Relaxed structures: Au4Ag3Al

Films of Au4Ag3Al with (110) faces were cut to different thicknesses. Each has the bulk's composition, and bare surfaces. The in-plane lattice was held at the bulk's, and all atoms relaxed.

The (110) surface of Au4Ag3Al (P4/mmm), 4.2 Å film, relaxed in r2SCAN:
16
Lattice="15.1969 0 0 0 4.238 0 0 0 15.1005" pbc="T T F"
Al 7.598 2.119 6.347
Au 6.093 0 6.419
Au 9.104 0 6.419
Ag 4.102 2.119 6.529
Ag 11.095 2.119 6.529
Au 2.066 0 6.596
Au 13.131 0 6.596
Ag 0 2.119 6.561
Ag 0 0 8.54
Au 2.066 2.119 8.505
Au 13.131 2.119 8.505
Ag 4.102 0 8.572
Ag 11.095 0 8.572
Au 6.093 2.119 8.681
Au 9.104 2.119 8.681
Al 7.598 0 8.754

The (110) surface of Au4Ag3Al (P4/mmm), 4.2 Å film, relaxed in PBEsol:
16
Lattice="15.0136 0 0 0 4.2015 0 0 0 15.1005" pbc="T T F"
Al 7.507 2.101 6.31
Au 6.006 0 6.445
Au 9.008 0 6.445
Ag 4.041 2.101 6.544
Ag 10.973 2.101 6.544
Au 2.033 0 6.606
Au 12.981 0 6.606
Ag 0 2.101 6.57
Ag 0 0 8.531
Au 2.033 2.101 8.495
Au 12.981 2.101 8.495
Ag 4.041 0 8.557
Ag 10.973 0 8.557
Au 6.006 2.101 8.655
Au 9.008 2.101 8.655
Al 7.507 0 8.791

The (110) surface of Au4Ag3Al (P4/mmm), 6.3 Å film, relaxed in r2SCAN:
24
Lattice="15.1969 0 0 0 4.238 0 0 0 17.2011" pbc="T T F"
Al 7.598 2.119 6.26
Au 6.084 0 6.412
Au 9.113 0 6.412
Ag 4.041 2.119 6.544
Ag 11.156 2.119 6.544
Ag 0 2.119 6.565
Au 2.052 0 6.66
Au 13.145 0 6.66
Ag 0 0 8.601
Ag 4.125 0 8.601
Al 7.598 0 8.601
Ag 11.072 0 8.601
Au 2.029 2.119 8.601
Au 6.096 2.119 8.601
Au 9.101 2.119 8.601
Au 13.168 2.119 8.601
Au 2.052 0 10.541
Au 13.145 0 10.541
Ag 0 2.119 10.636
Ag 4.041 2.119 10.657
Ag 11.156 2.119 10.657
Au 6.084 0 10.79
Au 9.113 0 10.79
Al 7.598 2.119 10.941

The (110) surface of Au4Ag3Al (P4/mmm), 6.3 Å film, relaxed in PBEsol:
24
Lattice="15.0136 0 0 0 4.2015 0 0 0 17.2011" pbc="T T F"
Al 7.507 2.101 6.259
Au 5.984 0 6.434
Au 9.03 0 6.434
Ag 0 2.101 6.592
Ag 3.98 2.101 6.566
Ag 11.033 2.101 6.566
Au 2.018 0 6.679
Au 12.995 0 6.679
Ag 0 0 8.601
Ag 4.064 0 8.601
Al 7.507 0 8.601
Ag 10.95 0 8.601
Au 2.006 2.101 8.601
Au 6.008 2.101 8.601
Au 9.005 2.101 8.601
Au 13.008 2.101 8.601
Au 2.018 0 10.522
Au 12.995 0 10.522
Ag 0 2.101 10.609
Ag 3.98 2.101 10.635
Ag 11.033 2.101 10.635
Au 5.984 0 10.767
Au 9.03 0 10.767
Al 7.507 2.101 10.942

The (110) surface of Au4Ag3Al (P4/mmm), 8.4 Å film, relaxed in r2SCAN:
32
Lattice="15.1969 0 0 0 4.238 0 0 0 19.3016" pbc="T T F"
Al 7.598 2.119 6.164
Au 6.076 0 6.384
Au 9.121 0 6.384
Ag 4.007 2.119 6.506
Ag 11.19 2.119 6.506
Ag 0 2.119 6.608
Au 2.033 0 6.681
Au 13.164 0 6.681
Au 6.072 2.119 8.514
Au 9.125 2.119 8.514
Ag 0 0 8.645
Ag 4.085 0 8.618
Al 7.598 0 8.582
Ag 11.112 0 8.618
Au 2.045 2.119 8.629
Au 13.152 2.119 8.629
Au 2.045 0 10.673
Au 13.152 0 10.673
Ag 0 2.119 10.656
Ag 4.085 2.119 10.684
Al 7.598 2.119 10.719
Ag 11.112 2.119 10.684
Au 6.072 0 10.788
Au 9.125 0 10.788
Au 2.033 2.119 12.621
Au 13.164 2.119 12.621
Ag 0 0 12.694
Ag 4.007 0 12.796
Ag 11.19 0 12.796
Au 6.076 2.119 12.918
Au 9.121 2.119 12.918
Al 7.598 0 13.138

The (110) surface of Au4Ag3Al (P4/mmm), 8.4 Å film, relaxed in PBEsol:
32
Lattice="15.0136 0 0 0 4.2015 0 0 0 19.3016" pbc="T T F"
Al 7.507 2.101 6.154
Au 5.974 0 6.404
Au 9.04 0 6.404
Ag 3.949 2.101 6.539
Ag 11.064 2.101 6.539
Ag 0 2.101 6.649
Au 2.003 0 6.71
Au 13.011 0 6.71
Au 5.989 2.101 8.522
Au 9.025 2.101 8.522
Ag 4.035 0 8.626
Al 7.507 0 8.571
Ag 10.979 0 8.626
Au 2.02 2.101 8.641
Au 12.994 2.101 8.641
Ag 0 0 8.657
Ag 0 2.101 10.645
Au 2.02 0 10.661
Au 12.994 0 10.661
Ag 4.035 2.101 10.676
Al 7.507 2.101 10.731
Ag 10.979 2.101 10.676
Au 5.989 0 10.78
Au 9.025 0 10.78
Au 2.003 2.101 12.592
Au 13.011 2.101 12.592
Ag 0 0 12.653
Ag 3.949 0 12.763
Ag 11.064 0 12.763
Au 5.974 2.101 12.898
Au 9.04 2.101 12.898
Al 7.507 0 13.148

The (110) surface of Au4Ag3Al (P4/mmm), 10.5 Å film, relaxed in r2SCAN:
40
Lattice="15.1969 0 0 0 4.238 0 0 0 21.4021" pbc="T T F"
Al 7.598 2.119 6.175
Au 6.072 0 6.367
Au 9.125 0 6.367
Ag 3.978 2.119 6.505
Ag 11.219 2.119 6.505
Ag 0 2.119 6.626
Au 1.993 0 6.686
Au 13.204 0 6.686
Al 7.598 0 8.532
Au 6.047 2.119 8.52
Au 9.149 2.119 8.52
Ag 4.057 0 8.573
Ag 11.14 0 8.573
Ag 0 0 8.687
Au 2.03 2.119 8.651
Au 13.167 2.119 8.651
Au 2.051 0 10.701
Au 6.01 0 10.701
Au 9.187 0 10.701
Au 13.146 0 10.701
Ag 0 2.119 10.701
Ag 4.02 2.119 10.701
Al 7.598 2.119 10.701
Ag 11.177 2.119 10.701
Ag 0 0 12.715
Ag 4.057 0 12.829
Ag 11.14 0 12.829
Au 2.03 2.119 12.751
Au 13.167 2.119 12.751
Al 7.598 0 12.87
Au 6.047 2.119 12.882
Au 9.149 2.119 12.882
Au 1.993 0 14.716
Au 13.204 0 14.716
Ag 0 2.119 14.776
Ag 3.978 2.119 14.897
Ag 11.219 2.119 14.897
Au 6.072 0 15.035
Au 9.125 0 15.035
Al 7.598 2.119 15.227

The (110) surface of Au4Ag3Al (P4/mmm), 10.5 Å film, relaxed in PBEsol:
40
Lattice="15.0136 0 0 0 4.2015 0 0 0 21.4021" pbc="T T F"
Al 7.507 2.101 6.167
Au 5.964 0 6.395
Au 9.049 0 6.395
Ag 3.912 2.101 6.547
Ag 11.102 2.101 6.547
Au 1.954 0 6.732
Au 13.06 0 6.732
Ag 0 2.101 6.683
Al 7.507 0 8.528
Au 5.961 2.101 8.529
Au 9.053 2.101 8.529
Ag 4.003 0 8.589
Ag 11.011 0 8.589
Ag 0 0 8.718
Au 2.006 2.101 8.68
Au 13.007 2.101 8.68
Au 2.032 0 10.701
Au 5.928 0 10.701
Au 9.086 0 10.701
Au 12.981 0 10.701
Ag 0 2.101 10.701
Ag 3.98 2.101 10.701
Al 7.507 2.101 10.701
Ag 11.033 2.101 10.701
Ag 0 0 12.684
Au 2.006 2.101 12.722
Au 13.007 2.101 12.722
Ag 4.003 0 12.813
Ag 11.011 0 12.813
Al 7.507 0 12.874
Au 5.961 2.101 12.873
Au 9.053 2.101 12.873
Au 1.954 0 14.67
Au 13.06 0 14.67
Ag 0 2.101 14.72
Ag 3.912 2.101 14.855
Ag 11.102 2.101 14.855
Au 5.964 0 15.007
Au 9.049 0 15.007
Al 7.507 2.101 15.235
